Relaxed structures from a DFT study of Ti on Te's site in TeO2 (P41212)

They can include metastable forms and reference structures, such as a clean host or a free molecule. Learned potentials proposed many of the starting structures, and made any amorphous part.

A periodic cell (32 O, 15 Te and 1 Ti atoms, charge +4), relaxed in DD-RSH-CAM:
48
Lattice="-9.6885 0 0 0 -9.6885 0 -4.8443 -4.8443 7.7035" pbc="T T T"
Te -9.335 -4.727 0.296
O -3.059 -5.413 0.486
O -3.153 -0.572 0.619
Ti -9.456 -9.409 0.765
O -7.903 -5.858 0.87
O -8.132 -1.018 0.966
O -4.296 -7.86 1.082
O -4.22 -3.089 1.16
O -8.943 -3.417 1.526
Te -2.608 -2.077 1.53
Te -2.645 -6.843 1.629
O -8.824 -8.109 1.744
Te -7.132 -7.142 1.996
Te -7.258 -2.291 1.969
O -10.602 -10.104 2.215
O -5.961 -10.384 2.376
O -10.748 -5.561 2.374
O -5.981 -5.519 2.425
O -3.361 -11.301 3.188
O -3.489 -6.43 3.197
O -7.984 -11.792 3.749
Te -4.863 -10.157 3.842
Te -9.995 -9.665 3.926
O -7.917 -7.047 3.904
Te -5.008 -5.209 3.983
Te -10.06 -4.946 3.975
O -11.544 -8.696 4.412
O -11.605 -3.885 4.434
O -6.698 -4.352 4.612
O -5.352 -11.731 4.725
O -5.469 -6.843 4.808
O -6.549 -9.412 4.902
O -10.512 -11.124 4.983
O -10.543 -6.293 5.13
Te -7.089 -12.424 5.413
Te -7.034 -7.754 5.416
Te -12.026 -12.162 5.592
Te -12.089 -7.44 5.754
O -8.719 -8.523 6.041
O -8.798 -3.944 6.081
O -13.272 -9.031 6.471
O -4.387 -4.302 6.622
O -5.573 -13.359 7.109
O -11.218 -12.721 7.124
O -6.566 -7.42 7.117
O -11.017 -7.819 7.196
Te -9.522 -9.23 7.619
Te -9.61 -14.123 7.661

A periodic cell (32 O and 16 Te atoms), relaxed in DD-RSH-CAM:
48
Lattice="-9.6885 0 0 0 -9.6885 0 -4.8443 -4.8443 7.7035" pbc="T T T"
Te -4.663 -9.511 0.006
Te -9.516 -4.664 0.004
O -7.976 -5.979 0.541
O -3.126 -5.984 0.537
O -7.966 -1.144 0.532
O -3.133 -1.131 0.543
O -8.986 -8.407 1.382
O -4.147 -8.398 1.389
O -8.993 -3.556 1.387
O -4.14 -3.553 1.368
Te -7.452 -7.086 1.924
Te -2.61 -7.088 1.927
Te -7.456 -2.239 1.928
Te -2.607 -2.245 1.922
O -11 -10.391 2.478
O -6.15 -10.39 2.469
O -10.987 -5.54 2.466
O -6.147 -5.541 2.467
O -8.575 -11.408 3.305
O -3.737 -11.434 3.298
O -8.566 -6.58 3.308
O -3.723 -6.567 3.305
Te -9.874 -9.872 3.846
Te -9.872 -5.036 3.849
Te -5.025 -9.888 3.85
Te -5.034 -5.032 3.852
O -11.439 -8.568 4.392
O -6.577 -8.582 4.401
O -11.416 -3.719 4.393
O -6.595 -3.738 4.396
O -10.376 -10.983 5.235
O -5.539 -11.01 5.224
O -5.536 -6.154 5.226
O -10.383 -6.149 5.229
Te -11.933 -12.297 5.777
Te -7.095 -12.312 5.78
Te -11.937 -7.459 5.777
Te -7.097 -7.466 5.776
O -13.248 -8.977 6.327
O -8.396 -8.993 6.311
O -13.237 -4.14 6.318
O -8.395 -4.143 6.328
O -10.817 -12.818 7.159
O -5.973 -12.827 7.16
O -10.818 -7.988 7.154
O -5.989 -7.982 7.167
Te -14.352 -14.352 7.698
Te -9.511 -9.512 7.695

A periodic cell (32 O, 15 Te and 1 Ti atoms, charge -1, net moment 1 μB), relaxed in HSE06:
48
Lattice="-9.6885 0 0 0 -9.6885 0 -4.8443 -4.8443 7.7035" pbc="T T T"
Te -4.692 -9.515 0.021
Te -9.528 -4.716 0.012
O -7.921 -6.009 0.514
O -3.073 -6.029 0.492
O -9.147 -1.226 0.464
O -3.124 -1.133 0.498
O -8.838 -8.379 1.442
O -4.127 -8.415 1.423
O -4.053 -3.574 1.371
O -9.012 -3.671 1.464
Te -7.601 -2.111 1.757
Te -7.376 -7.106 1.942
Te -2.565 -7.105 1.942
Te -2.52 -2.201 1.917
O -10.908 -5.546 2.445
O -6.044 -5.475 2.42
O -6.082 -10.345 2.454
O -11.098 -10.238 2.505
O -3.711 -11.481 3.311
O -8.607 -11.326 3.293
O -3.666 -6.54 3.335
O -8.448 -6.545 3.381
Te -9.846 -9.792 3.828
Te -9.796 -4.985 3.848
Te -4.973 -9.898 3.873
Te -5.006 -4.965 3.869
O -11.339 -3.612 4.323
O -6.553 -8.556 4.385
O -11.494 -8.468 4.383
O -6.635 -3.756 4.369
O -5.505 -11.043 5.271
O -10.322 -10.866 5.271
O -10.381 -6.083 5.25
O -5.489 -6.11 5.271
Te -11.916 -12.262 5.774
Te -7.121 -12.342 5.783
Te -11.974 -7.386 5.801
Te -7.078 -7.438 5.782
O -13.265 -8.957 6.332
O -8.426 -8.98 6.253
O -8.466 -4.174 6.266
O -13.076 -4.098 6.331
O -6.064 -13.053 7.146
O -10.763 -12.739 7.189
O -6.054 -8.081 7.201
O -10.825 -7.948 7.177
Ti -14.225 -14.093 7.679
Te -9.505 -9.51 7.693

A periodic cell (32 O, 15 Te and 1 Ti atoms, charge -1, net moment 1 μB), relaxed in DD-RSH-CAM:
48
Lattice="-9.6885 0 0 0 -9.6885 0 -4.8443 -4.8443 7.7035" pbc="T T T"
Te -4.674 -9.487 0.027
Te -9.498 -4.695 -0.001
O -7.922 -5.968 0.546
O -3.07 -5.999 0.53
O -9.163 -1.158 0.483
O -3.146 -1.105 0.537
O -4.05 -3.559 1.339
O -4.11 -8.381 1.393
O -8.844 -8.319 1.431
O -9.01 -3.633 1.424
Te -7.645 -2.095 1.735
Te -7.406 -7.076 1.946
Te -2.574 -7.08 1.947
Te -2.56 -2.186 1.921
O -6.133 -10.354 2.478
O -11.143 -10.266 2.542
O -10.931 -5.543 2.474
O -6.061 -5.487 2.457
O -8.656 -11.3 3.233
O -3.754 -11.48 3.281
O -3.675 -6.538 3.316
O -8.479 -6.523 3.354
Te -9.88 -9.807 3.819
Te -9.819 -4.998 3.849
Te -5.015 -9.936 3.865
Te -5.016 -5.006 3.882
O -6.546 -8.593 4.418
O -11.467 -8.478 4.405
O -6.613 -3.807 4.407
O -11.328 -3.636 4.355
O -5.532 -11.082 5.24
O -10.322 -10.885 5.238
O -5.5 -6.164 5.243
O -10.383 -6.091 5.231
Te -7.105 -12.382 5.777
Te -11.894 -12.283 5.776
Te -7.056 -7.475 5.787
Te -11.925 -7.408 5.811
O -8.383 -8.998 6.284
O -8.439 -4.176 6.3
O -13.057 -4.074 6.345
O -13.225 -8.936 6.36
O -6.041 -13.067 7.125
O -10.762 -7.983 7.134
O -10.732 -12.747 7.154
O -6.006 -8.08 7.176
Ti -14.213 -14.054 7.684
Te -9.475 -9.506 7.69
